Relaxed structures from a DFT study of interstitial Zn in SiC (F-43m)

They can include metastable forms and reference structures, such as a clean host or a free molecule. Learned potentials proposed many of the starting structures, and made any amorphous part.

A periodic cell (C36Si36Zn, charge +2), relaxed in r2SCAN:
73
Lattice="0 -4.3567 8.7134 8.7134 0 4.3567 -4.3567 8.7134 0" pbc="T T T"
C 1.104 1.082 1.077
C -1.083 3.255 1.082
Si 2.184 0.007 2.182
Si 0.021 2.171 2.158
Si -2.163 4.349 2.168
Si 0.026 6.529 2.185
C -1.063 1.058 3.226
C 1.096 -1.093 3.251
C 3.277 1.077 3.259
C 1.095 3.252 3.255
C -1.081 5.44 3.253
C 3.244 5.418 3.277
C 1.104 7.619 3.264
Si 0.014 -0.014 4.339
Si 4.366 -0.009 4.347
Si 2.2 2.171 4.33
Si 0.037 4.375 4.32
Si -2.163 6.545 4.329
Si 8.696 0.017 4.374
Si 6.541 2.154 4.364
Si 4.357 4.342 4.352
Si 2.176 6.533 4.36
C 3.284 -1.104 5.431
C 1.129 1.057 5.414
C 5.451 1.073 5.442
C -1.044 3.291 5.394
C 3.268 3.258 5.429
C 1.099 5.438 5.441
C -3.272 5.464 5.412
C 3.275 7.609 5.436
C 5.432 5.422 5.461
Si 0.009 -2.187 6.531
Si 2.203 -0.027 6.522
Si 6.537 -0.024 6.514
Zn -2.167 2.172 6.524
Si 0.176 2.167 6.521
Si 4.348 2.162 6.507
Si 2.202 4.36 6.518
Si -2.164 4.514 6.523
Si 0.023 6.538 6.519
Si 4.353 6.533 6.539
C 1.102 -1.102 7.613
C 5.459 -1.1 7.614
C -1.044 1.044 7.648
C 3.271 1.079 7.61
C 1.123 3.28 7.628
C 5.429 3.271 7.585
C 3.277 5.436 7.613
C -1.059 5.467 7.634
C -3.291 3.295 7.652
Si 6.541 2.167 8.537
Si 2.187 -2.176 8.716
Si 6.537 -2.202 8.691
Si 0.035 -0.035 8.729
Si 4.339 -0.036 8.677
Si 2.187 2.164 8.703
Si 0.015 4.355 8.711
Si 4.359 4.354 8.698
Si -2.168 2.175 8.869
C 5.45 -3.271 9.792
C 3.274 -1.096 9.8
C 7.646 -1.125 9.771
C 5.415 1.044 9.761
C 1.1 1.082 9.796
C -1.059 3.28 9.825
C 3.249 3.28 9.78
Si 4.35 -2.202 10.879
Si 6.537 -0.176 10.884
Si 2.175 -0.021 10.881
Si 4.202 2.17 10.886
Si 2.17 4.364 10.889
C 7.63 -3.272 11.971
C 5.431 -1.131 11.993

A periodic cell (C36Si36Zn), relaxed in r2SCAN:
73
Lattice="0 -4.3567 8.7134 8.7134 0 4.3567 -4.3567 8.7134 0" pbc="T T T"
Si 0.001 0.004 0.009
C 1.095 1.083 1.087
C -1.09 3.264 1.085
Si 2.204 0.001 2.141
Si -2.17 4.392 2.129
Si 0.013 2.18 2.158
Si 0.009 6.532 2.166
C 1.156 -1.168 3.19
C -1.091 1.085 3.234
C -1.077 5.433 3.248
C 3.254 1.068 3.267
C 1.091 3.263 3.259
C 3.267 5.443 3.266
C 1.089 7.623 3.264
Si 0.142 -0.134 4.23
Si 2.18 2.18 4.343
Si 0.018 4.369 4.343
Si 4.351 -0.008 4.359
Si 6.542 2.135 4.4
Si 4.322 4.363 4.381
Si -2.144 6.494 4.361
Si 2.177 6.534 4.357
C 3.266 -1.101 5.44
Zn -1.095 1.087 5.442
C 1.113 1.084 5.444
C -1.087 3.297 5.442
C 3.239 3.269 5.444
C -3.265 5.446 5.44
C 1.088 5.446 5.443
C 5.441 5.444 5.415
C 3.267 7.62 5.44
C 5.431 1.072 5.456
Si 0.009 -2.195 6.545
Si 2.191 -0.012 6.538
Si 6.519 -0.015 6.521
Si 4.318 2.168 6.498
Si -2.185 4.376 6.541
Si 2.196 4.396 6.525
Si -0.004 6.527 6.528
Si 4.348 6.508 6.491
Si 0.143 2.31 6.659
C 5.374 3.345 7.542
C 1.093 -1.092 7.625
C 5.44 -1.093 7.626
C 3.266 1.093 7.626
C -3.263 3.273 7.624
C -1.085 5.446 7.629
C 3.265 5.471 7.618
C -1.087 1.085 7.651
C 1.159 3.342 7.699
Si 6.392 2.315 8.581
Si 2.182 -2.183 8.72
Si 6.519 -2.185 8.713
Si 0.019 -0.004 8.73
Si 4.345 -0.009 8.711
Si -2.184 2.191 8.719
Si 0 4.395 8.747
Si 4.328 4.4 8.722
Si 2.216 2.173 8.753
C 5.448 -3.258 9.82
C 3.268 -1.095 9.808
C 7.625 -1.118 9.805
C 1.101 1.091 9.801
C 5.42 1.089 9.803
C -1.073 3.266 9.789
C 3.281 3.281 9.813
Si 4.325 -2.211 10.889
Si 2.184 0.004 10.884
Si 4.35 2.19 10.903
Si 2.181 4.367 10.897
Si 6.395 -0.132 11.026
C 7.624 -3.271 11.992
C 5.377 -1.169 12.059

A periodic cell (C36Si36Zn, charge +1, atomic moments summing to 0.3 μB), relaxed in r2SCAN:
73
Lattice="0 -4.3567 8.7134 8.7134 0 4.3567 -4.3567 8.7134 0" pbc="T T T"
Si 0.001 0.004 0.005
C 1.095 1.083 1.088
C -1.093 3.264 1.085
Si 2.206 -0.001 2.142
Si -2.172 4.389 2.135
Si 0.015 2.185 2.16
Si 0.011 6.533 2.17
C 1.158 -1.165 3.192
C -1.09 1.086 3.239
C 3.254 1.068 3.268
C 1.091 3.264 3.259
C -1.078 5.432 3.251
C 3.266 5.443 3.267
C 1.09 7.623 3.265
Si 0.14 -0.135 4.226
Si 2.18 2.183 4.339
Si 0.019 4.367 4.34
Si 4.354 -0.01 4.357
Si 6.539 2.139 4.394
Si 4.321 4.361 4.378
Si -2.143 6.497 4.359
Si 2.177 6.537 4.355
C 3.266 -1.099 5.44
Zn -1.094 1.087 5.442
C 1.111 1.084 5.444
C -1.088 3.293 5.442
C 3.238 3.27 5.445
C -3.265 5.447 5.44
C 1.089 5.446 5.443
C 5.442 5.444 5.415
C 3.268 7.622 5.441
C 5.433 1.075 5.457
Si 0.011 -2.193 6.55
Si 2.192 -0.016 6.542
Si 6.518 -0.018 6.523
Si 4.319 2.17 6.501
Si -2.187 4.373 6.546
Si 2.196 4.395 6.528
Si -0.003 6.53 6.53
Si 4.351 6.512 6.495
Si 0.139 2.309 6.663
C 5.373 3.342 7.546
C 1.093 -1.092 7.626
C 5.44 -1.093 7.625
C -1.088 1.086 7.647
C 3.265 1.094 7.626
C -3.265 3.273 7.624
C -1.083 5.445 7.627
C 3.267 5.472 7.619
C 1.16 3.339 7.696
Si 6.396 2.315 8.579
Si 2.183 -2.182 8.717
Si 6.517 -2.182 8.709
Si 0.018 -0.009 8.727
Si 4.343 -0.013 8.706
Si -2.186 2.195 8.716
Si 0.002 4.39 8.743
Si 4.328 4.398 8.721
Si 2.213 2.175 8.751
C 5.448 -3.257 9.819
C 3.268 -1.095 9.807
C 7.625 -1.114 9.805
C 1.098 1.089 9.8
C 5.421 1.088 9.803
C -1.072 3.264 9.789
C 3.281 3.28 9.812
Si 4.326 -2.21 10.891
Si 2.183 0.002 10.886
Si 4.349 2.193 10.908
Si 2.179 4.363 10.899
Si 6.398 -0.134 11.027
C 7.623 -3.269 11.989
C 5.375 -1.165 12.055

A periodic cell (C72Si72Zn, charge +2), relaxed in r2SCAN:
145
Lattice="-8.7134 -6.535 6.535 -8.7134 -6.535 -6.535 8.7134 -6.535 6.535" pbc="T T T"
C -9.808 -7.628 -5.441
Si -8.728 -8.711 -4.336
Si -6.538 -6.519 -4.335
C -9.806 -9.805 -3.261
C -7.624 -7.625 -3.266
C -5.444 -5.44 -3.262
Si -13.056 -10.871 -2.182
Si -10.892 -8.713 -2.179
Si -6.535 -8.714 -2.178
Si -8.71 -6.535 -2.179
Si -4.359 -6.535 -2.177
C -14.14 -11.95 -1.07
C -9.799 -11.976 -1.087
C -11.978 -9.796 -1.087
C -7.624 -9.804 -1.092
C -3.265 -9.806 -1.096
C -9.806 -7.622 -1.097
C -5.447 -7.625 -1.091
C -3.272 -5.452 -1.087
Si -13.061 -13.06 0.011
Si -0.031 -13.04 0.031
Si -10.895 -10.891 -0.004
Si -6.539 -10.909 -0.022
Si -2.182 -10.888 -0.001
Si -8.729 -8.718 -0.022
Si -4.343 -8.711 -0.021
Si -6.533 -6.52 -0.021
Si -2.175 -6.537 -0.004
Si -4.357 -4.351 -0.007
Si -0.01 -4.368 0.01
Si -2.199 -2.175 0.014
C -9.799 -14.157 1.094
C -14.14 -14.141 1.121
C -11.979 -11.978 1.093
C -7.623 -11.987 1.083
C -3.266 -11.985 1.085
C 1.091 -11.977 1.094
C -9.808 -9.8 1.084
C -5.428 -9.823 1.057
C -1.085 -9.806 1.084
C -7.644 -7.606 1.058
C -3.263 -7.628 1.084
C 1.088 -7.632 1.096
C -1.091 -5.451 1.093
C -5.447 -5.441 1.083
C -3.272 -3.27 1.094
C 1.07 -3.287 1.119
Si -6.536 -8.714 2.008
Si -8.744 -10.923 2.148
Si -4.326 -6.504 2.147
Si -13.056 -15.253 2.2
Si -10.895 -13.075 2.179
Si -6.538 -13.091 2.161
Si -2.182 -13.07 2.182
Si -13.072 -10.889 2.182
Si -4.347 -10.903 2.167
Si 0.001 -10.887 2.184
Si -10.911 -8.716 2.164
Si -2.158 -8.711 2.163
Si 2.178 -8.715 2.186
Si 0.002 -6.54 2.181
Si -2.175 -4.352 2.178
Si 2.18 -4.374 2.199
C -5.428 -12.012 3.247
C -7.662 -9.841 3.231
C -3.237 -9.823 3.248
C -9.832 -7.604 3.249
C -5.409 -7.588 3.228
C -9.805 -16.332 3.265
C -11.978 -14.158 3.275
C -7.624 -14.162 3.267
C -3.265 -14.166 3.265
C -9.807 -11.987 3.271
C -1.084 -11.987 3.265
C -11.98 -9.802 3.268
C 1.089 -9.802 3.27
C -1.09 -7.625 3.268
C 3.268 -7.627 3.269
C 1.087 -5.453 3.273
C -3.263 -5.44 3.27
C 3.266 -3.269 3.269
Si -8.726 -17.407 4.358
Si -10.892 -15.25 4.357
Si -6.535 -15.249 4.356
Si -8.727 -13.092 4.354
Si -4.343 -13.091 4.359
Si -6.536 -11.063 4.357
Si -10.912 -10.907 4.353
Si -2.158 -10.908 4.36
Si 2.179 -10.886 4.357
Si -8.882 -8.713 4.357
Zn -6.534 -8.713 4.356
Si -4.187 -8.714 4.356
Si 0.003 -8.714 4.356
Si 4.354 -8.714 4.356
Si -2.159 -6.52 4.353
Si 2.177 -6.543 4.356
Si -6.534 -6.365 4.356
Si 0.002 -4.359 4.357
Si 4.353 -4.358 4.355
C -9.807 -18.511 5.443
C -7.623 -16.337 5.446
C -9.805 -14.167 5.448
C -5.446 -14.162 5.446
C -3.263 -11.987 5.443
C 1.088 -11.975 5.44
C -1.09 -9.803 5.446
C 3.268 -9.801 5.444
C 1.088 -7.626 5.444
C 5.445 -7.624 5.445
C 3.268 -5.453 5.439
C -7.643 -12.014 5.466
C -9.833 -9.822 5.465
C -5.409 -9.841 5.483
C -7.661 -7.587 5.484
C -3.239 -7.605 5.464
Si -8.71 -15.251 6.536
Si -4.359 -15.248 6.536
Si -2.175 -13.075 6.534
Si 0.003 -10.889 6.532
Si -2.159 -8.716 6.549
Si 2.178 -8.713 6.527
Si 0 -6.541 6.529
Si 4.353 -6.538 6.531
Si -6.538 -17.406 6.552
Si -6.532 -13.093 6.552
Si -4.326 -10.923 6.566
Si -6.535 -8.713 6.705
C -5.444 -16.332 7.631
C -3.272 -14.157 7.619
C -5.448 -11.987 7.629
C -1.091 -11.977 7.62
C -3.263 -9.8 7.629
C 1.087 -9.796 7.617
C 3.268 -7.63 7.617
Si -4.358 -13.077 8.719
Si -0.01 -13.06 8.702
Si -2.175 -10.892 8.718
Si 2.182 -10.87 8.695
Si 0.002 -8.713 8.712
Si 4.354 -8.714 8.712
C -3.272 -11.976 9.8
C 1.072 -11.95 9.782
C 3.267 -9.801 9.802
Si -2.199 -13.055 10.895

A periodic cell (C36Si36Zn, charge +2), relaxed in HSE06:
73
Lattice="0 -4.3567 8.7134 8.7134 0 4.3567 -4.3567 8.7134 0" pbc="T T T"
C 1.104 1.082 1.077
C -1.083 3.255 1.082
Si 2.184 0.007 2.182
Si 0.021 2.171 2.158
Si -2.163 4.349 2.168
Si 0.026 6.529 2.185
C -1.063 1.058 3.226
C 1.096 -1.093 3.251
C 3.277 1.077 3.259
C 1.095 3.252 3.255
C -1.081 5.44 3.253
C 3.244 5.418 3.277
C 1.104 7.619 3.264
Si 0.014 -0.014 4.339
Si 4.366 -0.009 4.347
Si 2.2 2.171 4.33
Si 0.037 4.375 4.32
Si -2.163 6.545 4.329
Si 8.696 0.017 4.374
Si 6.541 2.154 4.364
Si 4.357 4.342 4.352
Si 2.176 6.533 4.36
C 3.284 -1.104 5.431
C 1.129 1.057 5.414
C 5.451 1.073 5.442
C -1.044 3.291 5.394
C 3.268 3.258 5.429
C 1.099 5.438 5.441
C -3.272 5.464 5.412
C 3.275 7.609 5.436
C 5.432 5.422 5.461
Si 0.009 -2.187 6.531
Si 2.203 -0.027 6.522
Si 6.537 -0.024 6.514
Zn -2.167 2.172 6.524
Si 0.176 2.167 6.521
Si 4.348 2.162 6.507
Si 2.202 4.36 6.518
Si -2.164 4.514 6.523
Si 0.023 6.538 6.519
Si 4.353 6.533 6.539
C 1.102 -1.102 7.613
C 5.459 -1.1 7.614
C -1.044 1.044 7.648
C 3.271 1.079 7.61
C 1.123 3.28 7.628
C 5.429 3.271 7.585
C 3.277 5.436 7.613
C -1.059 5.467 7.634
C -3.291 3.295 7.652
Si 6.541 2.167 8.537
Si 2.187 -2.176 8.716
Si 6.537 -2.202 8.691
Si 0.035 -0.035 8.729
Si 4.339 -0.036 8.677
Si 2.187 2.164 8.703
Si 0.015 4.355 8.711
Si 4.359 4.354 8.698
Si -2.168 2.175 8.869
C 5.45 -3.271 9.792
C 3.274 -1.096 9.8
C 7.646 -1.125 9.771
C 5.415 1.044 9.761
C 1.1 1.082 9.796
C -1.059 3.28 9.825
C 3.249 3.28 9.78
Si 4.35 -2.202 10.879
Si 6.537 -0.176 10.884
Si 2.175 -0.021 10.881
Si 4.202 2.17 10.886
Si 2.17 4.364 10.889
C 7.63 -3.272 11.971
C 5.431 -1.131 11.993

A periodic cell (C36Si36Zn, charge +1, net moment 1 μB), relaxed in HSE06:
73
Lattice="0 -4.3567 8.7134 8.7134 0 4.3567 -4.3567 8.7134 0" pbc="T T T"
C 1.104 1.082 1.077
C -1.083 3.255 1.082
Si 2.184 0.007 2.182
Si 0.021 2.171 2.158
Si -2.163 4.349 2.168
Si 0.026 6.529 2.185
C -1.063 1.058 3.226
C 1.096 -1.093 3.251
C 3.277 1.077 3.259
C 1.095 3.252 3.255
C -1.081 5.44 3.253
C 3.244 5.418 3.277
C 1.104 7.619 3.264
Si 0.014 -0.014 4.339
Si 4.366 -0.009 4.347
Si 2.2 2.171 4.33
Si 0.037 4.375 4.32
Si -2.163 6.545 4.329
Si 8.696 0.017 4.374
Si 6.541 2.154 4.364
Si 4.357 4.342 4.352
Si 2.176 6.533 4.36
C 3.284 -1.104 5.431
C 1.129 1.057 5.414
C 5.451 1.073 5.442
C -1.044 3.291 5.394
C 3.268 3.258 5.429
C 1.099 5.438 5.441
C -3.272 5.464 5.412
C 3.275 7.609 5.436
C 5.432 5.422 5.461
Si 0.009 -2.187 6.531
Si 2.203 -0.027 6.522
Si 6.537 -0.024 6.514
Zn -2.167 2.172 6.524
Si 0.176 2.167 6.521
Si 4.348 2.162 6.507
Si 2.202 4.36 6.518
Si -2.164 4.514 6.523
Si 0.023 6.538 6.519
Si 4.353 6.533 6.539
C 1.102 -1.102 7.613
C 5.459 -1.1 7.614
C -1.044 1.044 7.648
C 3.271 1.079 7.61
C 1.123 3.28 7.628
C 5.429 3.271 7.585
C 3.277 5.436 7.613
C -1.059 5.467 7.634
C -3.291 3.295 7.652
Si 6.541 2.167 8.537
Si 2.187 -2.176 8.716
Si 6.537 -2.202 8.691
Si 0.035 -0.035 8.729
Si 4.339 -0.036 8.677
Si 2.187 2.164 8.703
Si 0.015 4.355 8.711
Si 4.359 4.354 8.698
Si -2.168 2.175 8.869
C 5.45 -3.271 9.792
C 3.274 -1.096 9.8
C 7.646 -1.125 9.771
C 5.415 1.044 9.761
C 1.1 1.082 9.796
C -1.059 3.28 9.825
C 3.249 3.28 9.78
Si 4.35 -2.202 10.879
Si 6.537 -0.176 10.884
Si 2.175 -0.021 10.881
Si 4.202 2.17 10.886
Si 2.17 4.364 10.889
C 7.63 -3.272 11.971
C 5.431 -1.131 11.993

A periodic cell (C36Si36Zn), relaxed in HSE06:
73
Lattice="0 -4.3567 8.7134 8.7134 0 4.3567 -4.3567 8.7134 0" pbc="T T T"
Si 0.001 0.005 0.007
C 1.093 1.083 1.087
C -1.09 3.263 1.084
Si 2.207 0 2.137
Si -2.168 4.394 2.128
Si 0.011 2.18 2.16
Si 0.009 6.532 2.168
C 1.163 -1.174 3.183
C -1.09 1.086 3.246
C 3.252 1.065 3.27
C 1.091 3.262 3.258
C -1.075 5.43 3.251
C 3.267 5.443 3.264
C 1.09 7.623 3.265
Si 0.151 -0.142 4.221
Si 2.175 2.177 4.343
Si 0.018 4.364 4.345
Si 4.353 -0.009 4.36
Si 6.543 2.132 4.401
Si 4.317 4.362 4.381
Si -2.14 6.494 4.362
Si 2.177 6.533 4.356
C 3.265 -1.098 5.441
Zn -1.095 1.086 5.441
C 1.101 1.084 5.444
C -1.088 3.286 5.442
C 3.234 3.267 5.444
C -3.265 5.447 5.439
C 1.086 5.447 5.443
C 5.443 5.443 5.409
C 3.266 7.622 5.44
C 5.433 1.07 5.46
Si 0.01 -2.191 6.543
Si 2.187 -0.01 6.538
Si 6.521 -0.016 6.527
Si 4.315 2.166 6.497
Si -2.185 4.373 6.539
Si 2.198 4.4 6.526
Si -0.005 6.529 6.529
Si 4.349 6.507 6.486
Si 0.149 2.318 6.668
C 5.367 3.351 7.535
C 1.093 -1.092 7.626
C 5.439 -1.092 7.628
C -1.087 1.085 7.639
C 3.265 1.092 7.626
C -3.263 3.274 7.624
C -1.085 5.445 7.627
C 3.265 5.476 7.619
C 1.166 3.348 7.705
Si 6.385 2.324 8.574
Si 2.183 -2.183 8.72
Si 6.519 -2.179 8.716
Si 0.016 -0.005 8.725
Si 4.346 -0.007 8.712
Si -2.181 2.191 8.713
Si 0.001 4.398 8.749
Si 4.326 4.401 8.723
Si 2.216 2.173 8.756
C 5.451 -3.255 9.823
C 3.269 -1.094 9.808
C 7.626 -1.107 9.806
C 1.097 1.089 9.8
C 5.431 1.088 9.803
C -1.071 3.264 9.786
C 3.285 3.279 9.814
Si 4.321 -2.213 10.891
Si 2.182 0.004 10.884
Si 4.355 2.188 10.904
Si 2.182 4.364 10.897
Si 6.387 -0.14 11.033
C 7.626 -3.269 11.988
C 5.371 -1.175 12.065

A periodic cell (C36Si36Zn, charge +1, net moment 1 μB), relaxed in HSE06:
73
Lattice="0 -4.3567 8.7134 8.7134 0 4.3567 -4.3567 8.7134 0" pbc="T T T"
Si 0 0.004 0.004
C 1.093 1.083 1.088
C -1.092 3.263 1.084
Si 2.208 -0.002 2.139
Si -2.17 4.39 2.132
Si 0.013 2.183 2.162
Si 0.011 6.533 2.171
C 1.165 -1.172 3.186
C -1.09 1.086 3.249
C 3.252 1.067 3.27
C 1.091 3.263 3.258
C -1.076 5.429 3.252
C 3.266 5.444 3.265
C 1.089 7.623 3.265
Si 0.147 -0.143 4.219
Si 2.175 2.18 4.339
Si 0.019 4.362 4.342
Si 4.354 -0.01 4.358
Si 6.54 2.136 4.396
Si 4.317 4.36 4.378
Si -2.14 6.496 4.359
Si 2.176 6.536 4.354
C 3.265 -1.097 5.442
Zn -1.093 1.087 5.442
C 1.101 1.084 5.445
C -1.088 3.283 5.442
C 3.234 3.268 5.444
C -3.265 5.447 5.44
C 1.087 5.447 5.443
C 5.443 5.444 5.41
C 3.266 7.623 5.441
C 5.434 1.072 5.46
Si 0.011 -2.19 6.547
Si 2.188 -0.014 6.542
Si 6.521 -0.018 6.529
Si 4.316 2.169 6.5
Si -2.185 4.371 6.544
Si 2.198 4.398 6.528
Si -0.003 6.531 6.531
Si 4.351 6.511 6.49
Si 0.146 2.317 6.671
C 5.367 3.348 7.539
C 1.093 -1.093 7.626
C 5.439 -1.092 7.627
C -1.087 1.086 7.636
C 3.265 1.092 7.626
C -3.264 3.274 7.624
C -1.085 5.445 7.626
C 3.266 5.477 7.62
C 1.167 3.346 7.703
Si 6.389 2.323 8.572
Si 2.182 -2.182 8.717
Si 6.518 -2.177 8.711
Si 0.017 -0.009 8.723
Si 4.346 -0.011 8.708
Si -2.183 2.194 8.711
Si 0.002 4.395 8.746
Si 4.326 4.399 8.721
Si 2.215 2.174 8.753
C 5.45 -3.254 9.822
C 3.268 -1.094 9.807
C 7.626 -1.104 9.805
C 1.096 1.089 9.799
C 5.432 1.088 9.803
C -1.07 3.263 9.786
C 3.284 3.278 9.814
Si 4.321 -2.211 10.892
Si 2.182 0.002 10.886
Si 4.354 2.191 10.907
Si 2.18 4.362 10.9
Si 6.391 -0.141 11.034
C 7.624 -3.268 11.987
C 5.369 -1.172 12.061

A periodic cell (C36Si36Zn, charge +2), relaxed in DD-RSH-CAM:
73
Lattice="0 -4.3567 8.7134 8.7134 0 4.3567 -4.3567 8.7134 0" pbc="T T T"
C 1.104 1.082 1.077
C -1.083 3.255 1.082
Si 2.184 0.007 2.182
Si 0.021 2.171 2.158
Si -2.163 4.349 2.168
Si 0.026 6.529 2.185
C -1.063 1.058 3.226
C 1.096 -1.093 3.251
C 3.277 1.077 3.259
C 1.095 3.252 3.255
C -1.081 5.44 3.253
C 3.244 5.418 3.277
C 1.104 7.619 3.264
Si 0.014 -0.014 4.339
Si 4.366 -0.009 4.347
Si 2.2 2.171 4.33
Si 0.037 4.375 4.32
Si -2.163 6.545 4.329
Si 8.696 0.017 4.374
Si 6.541 2.154 4.364
Si 4.357 4.342 4.352
Si 2.176 6.533 4.36
C 3.284 -1.104 5.431
C 1.129 1.057 5.414
C 5.451 1.073 5.442
C -1.044 3.291 5.394
C 3.268 3.258 5.429
C 1.099 5.438 5.441
C -3.272 5.464 5.412
C 3.275 7.609 5.436
C 5.432 5.422 5.461
Si 0.009 -2.187 6.531
Si 2.203 -0.027 6.522
Si 6.537 -0.024 6.514
Zn -2.167 2.172 6.524
Si 0.176 2.167 6.521
Si 4.348 2.162 6.507
Si 2.202 4.36 6.518
Si -2.164 4.514 6.523
Si 0.023 6.538 6.519
Si 4.353 6.533 6.539
C 1.102 -1.102 7.613
C 5.459 -1.1 7.614
C -1.044 1.044 7.648
C 3.271 1.079 7.61
C 1.123 3.28 7.628
C 5.429 3.271 7.585
C 3.277 5.436 7.613
C -1.059 5.467 7.634
C -3.291 3.295 7.652
Si 6.541 2.167 8.537
Si 2.187 -2.176 8.716
Si 6.537 -2.202 8.691
Si 0.035 -0.035 8.729
Si 4.339 -0.036 8.677
Si 2.187 2.164 8.703
Si 0.015 4.355 8.711
Si 4.359 4.354 8.698
Si -2.168 2.175 8.869
C 5.45 -3.271 9.792
C 3.274 -1.096 9.8
C 7.646 -1.125 9.771
C 5.415 1.044 9.761
C 1.1 1.082 9.796
C -1.059 3.28 9.825
C 3.249 3.28 9.78
Si 4.35 -2.202 10.879
Si 6.537 -0.176 10.884
Si 2.175 -0.021 10.881
Si 4.202 2.17 10.886
Si 2.17 4.364 10.889
C 7.63 -3.272 11.971
C 5.431 -1.131 11.993

A periodic cell (C36Si36Zn, charge +1, net moment 1 μB), relaxed in DD-RSH-CAM:
73
Lattice="0 -4.3567 8.7134 8.7134 0 4.3567 -4.3567 8.7134 0" pbc="T T T"
C 1.104 1.082 1.077
C -1.083 3.255 1.082
Si 2.184 0.007 2.182
Si 0.021 2.171 2.158
Si -2.163 4.349 2.168
Si 0.026 6.529 2.185
C -1.063 1.058 3.226
C 1.096 -1.093 3.251
C 3.277 1.077 3.259
C 1.095 3.252 3.255
C -1.081 5.44 3.253
C 3.244 5.418 3.277
C 1.104 7.619 3.264
Si 0.014 -0.014 4.339
Si 4.366 -0.009 4.347
Si 2.2 2.171 4.33
Si 0.037 4.375 4.32
Si -2.163 6.545 4.329
Si 8.696 0.017 4.374
Si 6.541 2.154 4.364
Si 4.357 4.342 4.352
Si 2.176 6.533 4.36
C 3.284 -1.104 5.431
C 1.129 1.057 5.414
C 5.451 1.073 5.442
C -1.044 3.291 5.394
C 3.268 3.258 5.429
C 1.099 5.438 5.441
C -3.272 5.464 5.412
C 3.275 7.609 5.436
C 5.432 5.422 5.461
Si 0.009 -2.187 6.531
Si 2.203 -0.027 6.522
Si 6.537 -0.024 6.514
Zn -2.167 2.172 6.524
Si 0.176 2.167 6.521
Si 4.348 2.162 6.507
Si 2.202 4.36 6.518
Si -2.164 4.514 6.523
Si 0.023 6.538 6.519
Si 4.353 6.533 6.539
C 1.102 -1.102 7.613
C 5.459 -1.1 7.614
C -1.044 1.044 7.648
C 3.271 1.079 7.61
C 1.123 3.28 7.628
C 5.429 3.271 7.585
C 3.277 5.436 7.613
C -1.059 5.467 7.634
C -3.291 3.295 7.652
Si 6.541 2.167 8.537
Si 2.187 -2.176 8.716
Si 6.537 -2.202 8.691
Si 0.035 -0.035 8.729
Si 4.339 -0.036 8.677
Si 2.187 2.164 8.703
Si 0.015 4.355 8.711
Si 4.359 4.354 8.698
Si -2.168 2.175 8.869
C 5.45 -3.271 9.792
C 3.274 -1.096 9.8
C 7.646 -1.125 9.771
C 5.415 1.044 9.761
C 1.1 1.082 9.796
C -1.059 3.28 9.825
C 3.249 3.28 9.78
Si 4.35 -2.202 10.879
Si 6.537 -0.176 10.884
Si 2.175 -0.021 10.881
Si 4.202 2.17 10.886
Si 2.17 4.364 10.889
C 7.63 -3.272 11.971
C 5.431 -1.131 11.993

A periodic cell (C36Si36Zn), relaxed in DD-RSH-CAM:
73
Lattice="0 -4.3567 8.7134 8.7134 0 4.3567 -4.3567 8.7134 0" pbc="T T T"
Si 0.001 0.005 0.007
C 1.093 1.083 1.087
C -1.09 3.263 1.084
Si 2.207 0.001 2.137
Si -2.169 4.394 2.128
Si 0.012 2.18 2.161
Si 0.009 6.532 2.169
C 1.164 -1.176 3.181
C -1.09 1.086 3.246
C 3.252 1.065 3.27
C 1.091 3.263 3.258
C -1.075 5.429 3.251
C 3.267 5.443 3.264
C 1.09 7.623 3.265
Si 0.152 -0.144 4.22
Si 2.175 2.178 4.342
Si 0.019 4.363 4.344
Si 4.354 -0.009 4.36
Si 6.543 2.132 4.4
Si 4.317 4.362 4.381
Si -2.141 6.495 4.361
Si 2.177 6.534 4.356
C 3.265 -1.097 5.441
Zn -1.094 1.086 5.441
C 1.101 1.084 5.444
C -1.088 3.286 5.442
C 3.234 3.267 5.444
C -3.265 5.447 5.439
C 1.086 5.447 5.443
C 5.443 5.443 5.409
C 3.266 7.622 5.44
C 5.434 1.07 5.46
Si 0.01 -2.19 6.544
Si 2.187 -0.011 6.539
Si 6.521 -0.017 6.528
Si 4.315 2.167 6.497
Si -2.185 4.372 6.54
Si 2.198 4.4 6.526
Si -0.004 6.53 6.529
Si 4.349 6.507 6.487
Si 0.15 2.32 6.669
C 5.366 3.352 7.534
C 1.093 -1.092 7.626
C 5.438 -1.092 7.627
C -1.087 1.086 7.639
C 3.265 1.092 7.626
C -3.263 3.274 7.624
C -1.085 5.445 7.627
C 3.265 5.476 7.62
C 1.167 3.35 7.706
Si 6.384 2.326 8.572
Si 2.183 -2.182 8.72
Si 6.519 -2.178 8.715
Si 0.016 -0.005 8.725
Si 4.347 -0.008 8.711
Si -2.182 2.192 8.713
Si 0.001 4.398 8.749
Si 4.326 4.401 8.722
Si 2.216 2.173 8.755
C 5.451 -3.255 9.823
C 3.268 -1.094 9.808
C 7.625 -1.107 9.806
C 1.097 1.09 9.8
C 5.431 1.088 9.803
C -1.071 3.264 9.786
C 3.284 3.278 9.815
Si 4.321 -2.213 10.891
Si 2.182 0.004 10.884
Si 4.356 2.189 10.904
Si 2.181 4.364 10.898
Si 6.386 -0.142 11.035
C 7.625 -3.269 11.987
C 5.369 -1.177 12.066
